Relaxed structures: EuGa

Films of EuGa with (001) faces were cut to different thicknesses. Each has the bulk's composition, and bare surfaces. The in-plane lattice was held at the bulk's, and all atoms relaxed.

The (001) surface of EuGa (C2/m), 5.2 Å film, spin-polarized, relaxed in PBEsol:
8
Lattice="6.3062 0.0008 0 -2.5255 5.7784 0 0 0 16.0108" pbc="T T F"
Eu 3.388 1.91 6.271
Eu -1.651 5.206 6.737
Ga 0.12 2.516 7.052
Ga 1.524 4.661 7.052
Ga 1.708 1.477 8.959
Ga 3.112 3.622 8.959
Eu 4.883 0.932 9.274
Eu -0.156 4.228 9.739

The (001) surface of EuGa (C2/m), 10.5 Å film, spin-polarized, relaxed in PBEsol:
16
Lattice="6.3062 0.0008 0 -2.5255 5.7784 0 0 0 21.2581" pbc="T T F"
Eu 3.413 1.893 6.298
Eu -1.57 5.153 6.667
Ga 0.194 2.43 6.933
Ga 1.632 4.628 6.933
Ga 1.66 1.428 8.942
Ga 3.137 3.686 8.942
Eu 4.847 0.955 9.346
Eu -0.039 4.152 9.578
Eu 2.723 2.345 11.68
Eu -2.164 5.542 11.912
Ga -0.454 2.811 12.317
Ga 1.023 5.069 12.317
Ga 1.052 1.869 14.326
Ga 2.49 4.067 14.326
Eu 4.254 1.344 14.591
Eu -0.73 4.604 14.96

The (001) surface of EuGa (C2/m), 15.7 Å film, spin-polarized, relaxed in PBEsol:
24
Lattice="6.3062 0.0008 0 -2.5255 5.7784 0 0 0 26.5054" pbc="T T F"
Eu 3.499 1.837 6.233
Eu -1.482 5.096 6.627
Ga 0.279 2.383 6.891
Ga 1.709 4.57 6.891
Ga 1.759 1.368 8.89
Ga 3.232 3.619 8.89
Eu 4.936 0.897 9.264
Eu 0.06 4.087 9.555
Eu 2.766 2.316 11.68
Eu -2.086 5.491 11.814
Ga -0.409 2.713 12.235
Ga 1.131 5.067 12.235
Ga 1.003 1.789 14.271
Ga 2.544 4.143 14.271
Eu 4.221 1.365 14.692
Eu -0.632 4.54 14.825
Eu 2.075 2.769 16.95
Eu 6.031 0.181 17.242
Ga -1.097 3.237 17.616
Ga 0.376 5.488 17.616
Ga 0.425 2.286 19.615
Ga 1.856 4.473 19.615
Eu 3.617 1.76 19.878
Eu -1.365 5.019 20.273
